Relaxed structures: RhCo

In RhCo, every Rh atom was replaced by Ru, Pd, Ag or Ir. Each began in the structure of RhCo, and the atoms and the lattice relaxed within its symmetry.

AgCo (R-3m), held on the lattice of RhCo, spin-polarized, relaxed in PBE (VASP):
{"group": "R-3m", "cell": {"a": 2.642, "c": 12.704}, "sites": [["Ag", "3b", 0, 0, 0.5], ["Co", "3a", 0, 0, 0]]}
